Relaxed structures: Ni3Fe

The amount of Zn in Ni3Fe was varied, by putting it in place of one Fe atom in cells of 32 and 20 atoms. In each cell the atoms and the lattice relaxed.

Zn substituting for Fe in Ni3Fe (I4/mmm), 12.5% Zn, spin-polarized, relaxed in PBE (VASP):
{"group": "I4/mmm", "cell": {"a": 7.093, "c": 14.168}, "sites": [["Fe", "2b", 0, 0, 0.5], ["Fe", "4c", 0, 0.5, 0], ["Fe", "8f", 0.25, 0.25, 0.25], ["Ni", "4d", 0, 0.5, 0.25], ["Ni", "4e", 0, 0, 0.2496], ["Ni", "8h", 0.2471, 0.2471, 0.5], ["Ni", "16n", 0, 0.2498, 0.3744], ["Ni", "16n", 0, 0.2521, 0.1263], ["Zn", "2a", 0, 0, 0]]}

Zn substituting for Fe in Ni3Fe (I4/mmm), 20% Zn, spin-polarized, relaxed in PBE (VASP):
{"group": "I4/m", "cell": {"a": 7.94, "c": 7.083}, "sites": [["Fe", "8h", 0.0994, 0.3006, 0.5], ["Ni", "2b", 0, 0, 0.5], ["Ni", "4d", 0, 0.5, 0.25], ["Ni", "8h", 0.1009, 0.3031, 0], ["Ni", "16i", 0.1003, 0.7984, 0.2524], ["Zn", "2a", 0, 0, 0]]}
